BaMg4Ga2Pb (P4/mmm)

This crystal was built from BaMg4Ge2Si (P4/mmm) by replacing Ge by Ga, then replacing Si by Pb.

r2SCAN: meta-GGA DFT (our DFT code), gave the structure
HSE06: hybrid DFT (our DFT code), relaxed for itself
PBEsol: plane-wave DFT (our DFT code), relaxed for itself
PET-OMAD-S: machine-learned potential, relaxed for itself

Computing times, on virtual CPUs of a shared AMD EPYC server
Method | k-points | One run
r2SCAN (our DFT code) | 8×8×4 | 64 s on 1 CPU
r2SCAN (VASP) | 8×8×4 | not given
PBEsol (our DFT code) | 8×8×4 | 37 s on 1 CPU
r2SCAN+rVV10 (our DFT code) | 8×8×4 | 30 s on 1 CPU
HSE06 (our DFT code) | 7×7×3 | 42 s on 4 CPUs
PET-OMAD-S | n/a | under 1 s on 1 CPU
One run is the wall time to compute the 8-atom cell from scratch, at fixed geometry with those k-points, plus any analysis of its bands, orbitals and charges, which differs between methods.

HSE06 tends to make a metal's bands too wide and its moments too large, so a GGA is often nearer to measurement. The density of states is a broadened average over interpolated bands, and can be 20% or more from the value at the Fermi level itself.

The crystal is tetragonal (P4/mmm). Its primitive cell in POSCAR format:
BaMg4Ga2Pb
1.0
4.7574 0 0
0 4.7574 0
0 0 9.2199
Mg Pb Ga Ba
4 1 2 1
Direct
0 0.5 0.3093
0 0.5 0.6907
0.5 0 0.3093
0.5 0 0.6907
0 0 0.5
0.5 0.5 0.1357
0.5 0.5 0.8643
0 0 0

At 0 K, r2SCAN finds no imaginary vibration at the zone centre.

Property | r2SCAN | HSE06 | PBEsol | PET-OMAD-S
Formation energy (eV/atom) | −0.321 | −0.294 | −0.267 | −0.256
Volume per atom (Å³) | 26.08 | 26.35 | 25.61 | 25.67
Bulk modulus (GPa) | n/a | 39 | 40 | 38
Density of states at E_F (states/eV per atom) | 0.32 | 0.31 | 0.35 | n/a
Shear modulus (GPa) | n/a | 28 | 27 | 25
Debye temperature from elasticity (K) | n/a | 274 | 268 | 259
Highest phonon at Γ (cm⁻¹) | 236 | 235 | 233 | 226

It has no band gap in r2SCAN, and the states at the Fermi level are mainly Ga p and Pb p. It has none in HSE06 either.